Relaxed structures: Cd2OSe

Films of Cd2OSe with (110) faces were cut to different thicknesses. Each has the bulk's composition, and bare surfaces. Indices refer to the conventional cell of the ordered crystal (I-42d). The in-plane lattice was held at the bulk's, and all atoms relaxed.

Cd2OSe (I-42d), relaxed in HSE06:
{"group": "I-42d", "cell": {"a": 5.631, "c": 10.908}, "sites": [["Cd", "8d", 0.183, 0.75, 0.125], ["O", "4a", 0, 0, 0], ["Se", "4b", 0, 0, 0.5]]}

Cd2OSe (I-42d), relaxed in PBEsol:
{"group": "I-42d", "cell": {"a": 5.578, "c": 10.879}, "sites": [["Cd", "8d", 0.1832, 0.75, 0.125], ["O", "4a", 0, 0, 0], ["Se", "4b", 0, 0, 0.5]]}

Cd2OSe (I-42d), relaxed in r2SCAN+D4:
{"group": "I-42d", "cell": {"a": 5.588, "c": 10.931}, "sites": [["Cd", "8d", 0.1814, 0.75, 0.125], ["O", "4a", 0, 0, 0], ["Se", "4b", 0, 0, 0.5]]}

The (110) surface of Cd2OSe (I-42d), 3.9 Å film, relaxed in HSE06:
8
Lattice="6.7527 0.023 0 -2.0779 6.4251 0 0 0 15.4992" pbc="T T F"
Se 3.253 0.082 6.168
Cd 3.646 2.362 7.255
O 5.448 3.426 7.307
Cd -0.79 5.427 7.406
Cd 2.586 5.438 8.093
Cd 0.27 2.35 8.244
O 2.072 3.414 8.192
Se 6.63 0.093 9.331

The (110) surface of Cd2OSe (I-42d), 3.9 Å film, relaxed in PBEsol:
8
Lattice="6.719 0.0003 0 -2.089 6.386 0 0 0 15.4992" pbc="T T F"
Se 3.196 0.079 6.165
O 5.445 3.373 7.249
Cd 3.641 2.319 7.287
Cd -0.82 5.405 7.462
Cd 2.54 5.405 8.038
Cd 0.281 2.319 8.212
O 2.086 3.373 8.25
Se 6.555 0.079 9.334

The (110) surface of Cd2OSe (I-42d), 3.9 Å film, relaxed in r2SCAN:
8
Lattice="6.7663 -0.0073 0 -2.111 6.4286 0 0 0 15.4992" pbc="T T F"
Se 3.268 0.065 6.155
Cd 3.621 2.335 7.272
O 5.428 3.404 7.31
Cd -0.787 5.429 7.438
Cd 2.596 5.426 8.061
Cd 0.238 2.339 8.227
O 2.044 3.408 8.189
Se 6.651 0.061 9.344

The (110) surface of Cd2OSe (I-42d), 3.9 Å film, relaxed in r2SCAN+D4:
8
Lattice="6.7445 -0.0091 0 -2.1059 6.4074 0 0 0 15.4992" pbc="T T F"
Se 3.271 0.058 6.145
Cd 3.596 2.326 7.265
O 5.403 3.393 7.3
Cd -0.78 5.415 7.433
Cd 2.592 5.411 8.066
Cd 0.223 2.331 8.234
O 2.031 3.397 8.199
Se 6.644 0.054 9.354

The (110) surface of Cd2OSe (I-42d), 5.9 Å film, relaxed in HSE06:
12
Lattice="6.7527 0.023 0 -2.0779 6.4251 0 0 0 17.4711" pbc="T T F"
Se 1.369 6.421 6.19
Cd -0.821 5.348 6.884
Cd 3.622 2.37 7.187
O 5.471 3.374 7.273
Se 6.607 0.129 8.736
O 2.268 3.274 8.736
Cd 2.156 5.5 8.661
Cd 0.118 2.689 8.81
O 3.169 0.199 10.198
Cd 3.549 2.269 10.284
Cd -0.664 5.566 10.587
Se -1.002 3.15 11.281

The (110) surface of Cd2OSe (I-42d), 5.9 Å film, relaxed in PBEsol:
12
Lattice="6.719 0.0003 0 -2.089 6.386 0 0 0 17.4711" pbc="T T F"
Se 1.329 6.358 6.165
Cd -0.822 5.302 6.95
Cd 3.579 2.293 7.228
O 5.424 3.305 7.305
Cd 2.108 5.459 8.605
Se 6.554 0.12 8.736
O 2.235 3.251 8.736
Cd 0.097 2.686 8.866
O 3.176 0.204 10.166
Cd 3.563 2.272 10.243
Cd -0.665 5.519 10.521
Se -1 3.146 11.306

The (110) surface of Cd2OSe (I-42d), 5.9 Å film, relaxed in r2SCAN:
12
Lattice="6.7663 -0.0073 0 -2.111 6.4286 0 0 0 17.4711" pbc="T T F"
Se 1.314 6.373 6.144
Cd -0.853 5.302 6.921
Cd 3.578 2.281 7.218
O 5.42 3.311 7.353
Cd 2.131 5.483 8.608
Se 6.615 0.102 8.736
O 2.249 3.267 8.736
Cd 0.107 2.691 8.863
O 3.194 0.24 10.118
Cd 3.6 2.312 10.253
Cd -0.649 5.583 10.55
Se -0.993 3.191 11.327

The (110) surface of Cd2OSe (I-42d), 5.9 Å film, relaxed in r2SCAN+D4:
12
Lattice="6.7445 -0.0091 0 -2.1059 6.4074 0 0 0 17.4711" pbc="T T F"
Se 1.309 6.34 6.133
Cd -0.855 5.275 6.918
Cd 3.55 2.259 7.22
O 5.391 3.289 7.364
Cd 2.121 5.468 8.599
Se 6.599 0.097 8.736
O 2.239 3.258 8.736
Cd 0.102 2.682 8.872
O 3.189 0.252 10.107
Cd 3.596 2.322 10.251
Cd -0.641 5.571 10.553
Se -0.98 3.183 11.338

The (110) surface of Cd2OSe (I-42d), 7.9 Å film, relaxed in HSE06:
16
Lattice="6.7527 0.023 0 -2.0779 6.4251 0 0 0 19.4431" pbc="T T F"
Se 3.473 0.018 6.404
O 5.559 3.332 6.914
Cd -0.857 5.363 6.892
Cd 3.706 2.443 7.325
Cd 0.204 2.598 8.386
Se 6.65 0.074 8.803
O 2.272 3.255 8.773
Cd 2.109 5.506 8.798
Cd 3.148 2.294 10.645
Se 5.611 3.286 10.64
O 3.311 0.043 10.67
Cd -0.835 5.811 11.057
Cd 2.667 5.656 12.118
O 6.598 0.12 12.529
Cd 0.182 2.151 12.551
Se 2.434 3.231 13.039

The (110) surface of Cd2OSe (I-42d), 7.9 Å film, relaxed in PBEsol:
16
Lattice="6.719 0.0003 0 -2.089 6.386 0 0 0 19.4431" pbc="T T F"
Se 3.454 0.017 6.431
O 5.535 3.27 6.868
Cd -0.855 5.324 7.001
Cd 3.696 2.407 7.394
Cd 0.196 2.575 8.36
O 2.24 3.234 8.788
Cd 2.058 5.468 8.795
Se 6.6 0.058 8.861
Cd 3.103 2.275 10.648
Se 5.556 3.251 10.582
O 3.284 0.041 10.655
Cd -0.849 5.768 11.083
Cd 2.652 5.6 12.05
Cd 0.19 2.131 12.442
O 6.579 0.077 12.575
Se 2.409 3.21 13.012

The (110) surface of Cd2OSe (I-42d), 7.9 Å film, relaxed in r2SCAN:
16
Lattice="6.7663 -0.0073 0 -2.111 6.4286 0 0 0 19.4431" pbc="T T F"
Se 3.478 0.01 6.411
O 5.564 3.291 6.888
Cd -0.879 5.361 6.939
Cd 3.71 2.425 7.368
Cd 0.2 2.594 8.36
Se 6.658 0.045 8.833
O 2.257 3.249 8.786
Cd 2.073 5.494 8.796
Cd 3.128 2.279 10.647
Se 5.602 3.259 10.61
O 3.313 0.035 10.657
Cd -0.856 5.808 11.083
Cd 2.655 5.639 12.075
Cd 0.176 2.146 12.504
O 6.619 0.076 12.555
Se 2.422 3.224 13.032

The (110) surface of Cd2OSe (I-42d), 7.9 Å film, relaxed in r2SCAN+D4:
16
Lattice="6.7445 -0.0091 0 -2.1059 6.4074 0 0 0 19.4431" pbc="T T F"
Se 3.472 0.004 6.412
O 5.546 3.277 6.88
Cd -0.883 5.349 6.946
Cd 3.698 2.414 7.372
Cd 0.199 2.585 8.351
Se 6.636 0.044 8.845
O 2.25 3.237 8.788
Cd 2.061 5.476 8.798
Cd 3.113 2.272 10.645
Se 5.584 3.247 10.598
O 3.303 0.033 10.655
Cd -0.853 5.789 11.092
Cd 2.645 5.617 12.071
Cd 0.17 2.145 12.498
O 6.599 0.074 12.563
Se 2.42 3.208 13.031
